Relaxed structures: GeSSe

In a sheet of GeSSe, a fraction x of the Se atoms was replaced by Te. Every composition used one cell of 12 atoms with 4 of these sites, and the atoms and the in-plane lattice relaxed.

A sheet of GeSSe, relaxed in LDA (GPAW):
12
Lattice="6.8925 0 0 -3.4462 5.969 0 0 0 15.9121" pbc="T T F"
S 1.723 0.995 6.511
S 5.169 0.995 6.511
S 0 3.979 6.511
S 3.446 3.979 6.511
Ge 0 0 7.876
Ge 3.446 0 7.876
Ge -1.723 2.985 7.876
Ge 1.723 2.985 7.876
Se 0 1.99 9.407
Se 3.446 1.99 9.407
Se -1.723 4.974 9.407
Se 1.723 4.974 9.407

A sheet of Ge4S4TeSe3, relaxed in LDA (GPAW):
12
Lattice="6.913 0 0 -3.4565 5.9868 0 0 0 15.9444" pbc="T T F"
S 1.756 0.982 6.515
S 5.157 0.982 6.515
S 0 4.023 6.515
S 3.456 3.991 6.464
Ge 1.751 3.006 7.823
Ge 5.162 3.006 7.823
Ge 3.456 5.961 7.823
Ge 3.456 0 7.929
Se 3.456 2.018 9.418
Se -1.747 4.978 9.418
Se 1.747 4.978 9.418
Te 0 1.996 9.706

A sheet of Ge2S2TeSe, relaxed in LDA (GPAW):
12
Lattice="7.088 -0.193 0 -3.7111 6.0419 0 0 0 15.9779" pbc="T T F"
S 1.767 0.93 6.451
S 3.455 3.854 6.451
S 5.294 0.843 6.559
S -0.105 3.96 6.559
Ge 1.758 2.885 7.752
Ge -3.642 6.002 7.752
Ge -1.85 3.018 7.917
Ge -0.162 5.942 7.917
Se 3.416 1.927 9.381
Se -1.983 5.044 9.381
Te -0.087 2 9.724
Te 1.601 4.924 9.724

A sheet of Ge4S4Te3Se, unstable to distortion according to a learned potential, relaxed in LDA (GPAW):
12
Lattice="6.9766 0 0 -3.4883 6.0419 0 0 0 16.0115" pbc="T T F"
S 1.744 0.959 6.468
S 5.232 1.007 6.543
S -0.042 4.052 6.468
S 3.53 4.052 6.468
Ge 1.744 3.021 7.654
Ge -1.744 3.053 7.849
Ge -3.461 6.026 7.849
Ge -0.028 6.026 7.849
Se -1.744 5.035 9.385
Te 0.036 2.035 9.744
Te 3.452 2.035 9.744
Te 1.744 4.993 9.744
